Computed properties of CePdSb2 (P4/nmm)

The starting structure is Materials Project mp-1079881.

How was it computed?
r2SCAN: meta-GGA DFT (our DFT code), gave the structure
HSE06: hybrid DFT (our DFT code), at the r2SCAN geometry
PBEsol: plane-wave DFT (our DFT code), relaxed for itself
r2SCAN+SOC: meta-GGA DFT (our DFT code), relaxed for itself

Computing times, on virtual CPUs of a shared AMD EPYC server
Method | k-points | One run
r2SCAN (our DFT code) | 8×8×4 | 1.7 min on 2 CPUs
r2SCAN (GPAW) | 8×8×4 | not given
PBEsol (our DFT code) | 8×8×4 | 58 s on 1 CPU
MS0 (VASP) | 8×8×4 | not given
r2SCAN+SOC (our DFT code) | 8×8×4 | 2.3 min on 8 CPUs
HSE06 (our DFT code) | 7×7×3 | 2.7 min on 6 CPUs
HSE12 (our DFT code) | 7×7×3 | 2.9 min on 6 CPUs
One run is the wall time to compute the 8-atom cell from scratch, at fixed geometry with those k-points, plus any analysis of its bands, orbitals and charges, which differs between methods.

HSE06 tends to make a metal's bands too wide and its moments too large, so a GGA is often nearer to measurement. The density of states is a broadened average over interpolated bands, and can be 20% or more from the value at the Fermi level itself.

Where are the atoms?
{"space_group": "P4/nmm (No. 129, origin choice 1)", "abc_angstrom": [4.414, 4.414, 9.894], "angles": [90, 90, 90], "sites": [["Pd", "2a", 0, 0, 0], ["Sb", "2b", 0, 0, 0.5], ["Sb", "2c", 0, 0.5, 0.1614], ["Ce", "2c", 0.5, 0, 0.247]]}

What does the calculation predict?
Property | Method and value
Formation energy (eV/atom) | r2SCAN gives −0.897, PBEsol gives −0.837, r2SCAN+SOC gives −0.900
Volume per atom (Å³) | r2SCAN gives 24.10, PBEsol gives 23.06, r2SCAN+SOC gives 24.12
Bulk modulus (GPa) | PBEsol gives 82
Density of states at E_F (states/eV per atom) | r2SCAN gives 1.10, HSE06 gives 0.56, PBEsol gives 1.17, r2SCAN+SOC gives 1.20
Shear modulus (GPa) | PBEsol gives 37
Debye temperature from elasticity (K) | PBEsol gives 241
Highest phonon at Γ (cm⁻¹) | PBEsol gives 173

It has no band gap in r2SCAN. It has none in HSE06 or HSE12 either. In GPAW, r2SCAN gives a density of states at E_F of 1.21 states/eV per atom.

What is known of its stability?
At 0 K, PBEsol finds no imaginary vibration at the zone centre.